Relaxed structures: Eu2TiO4

In Eu2TiO4, every Eu atom was replaced by Sr, Ba or Pb. Each began in the structure of Eu2TiO4, and the atoms and the lattice relaxed within its symmetry.

Eu2TiO4 (I4/mmm), spin-polarized, relaxed in LDA (VASP):
{"group": "I4/mmm", "cell": {"a": 3.824, "c": 12.045}, "sites": [["Eu", "4e", 0, 0, 0.3567], ["O", "4c", 0, 0.5, 0], ["O", "4e", 0, 0, 0.1659], ["Ti", "2a", 0, 0, 0]]}

Sr2TiO4 (I4/mmm), relaxed in LDA (VASP):
{"group": "I4/mmm", "cell": {"a": 3.839, "c": 12.403}, "sites": [["O", "4c", 0, 0.5, 0], ["O", "4e", 0, 0, 0.1588], ["Sr", "4e", 0, 0, 0.3548], ["Ti", "2a", 0, 0, 0]]}

Ba2TiO4 (I4/mmm), relaxed in LDA (VASP):
{"group": "I4/mmm", "cell": {"a": 3.945, "c": 13.09}, "sites": [["Ba", "4e", 0, 0, 0.355], ["O", "4c", 0, 0.5, 0], ["O", "4e", 0, 0, 0.1497], ["Ti", "2a", 0, 0, 0]]}

Pb2TiO4 (I4/mmm), unstable to distortion according to a learned potential, relaxed in LDA (VASP):
{"group": "I4/mmm", "cell": {"a": 3.854, "c": 12.692}, "sites": [["O", "4c", 0, 0.5, 0], ["O", "4e", 0, 0, 0.1559], ["Pb", "4e", 0, 0, 0.3507], ["Ti", "2a", 0, 0, 0]]}

Ba2TiO4 (I4/mmm), held on the lattice of Eu2TiO4, relaxed in LDA (VASP):
{"group": "I4/mmm", "cell": {"a": 3.824, "c": 12.044}, "sites": [["Ba", "4e", 0, 0, 0.3534], ["O", "4c", 0, 0.5, 0], ["O", "4e", 0, 0, 0.1558], ["Ti", "2a", 0, 0, 0]]}
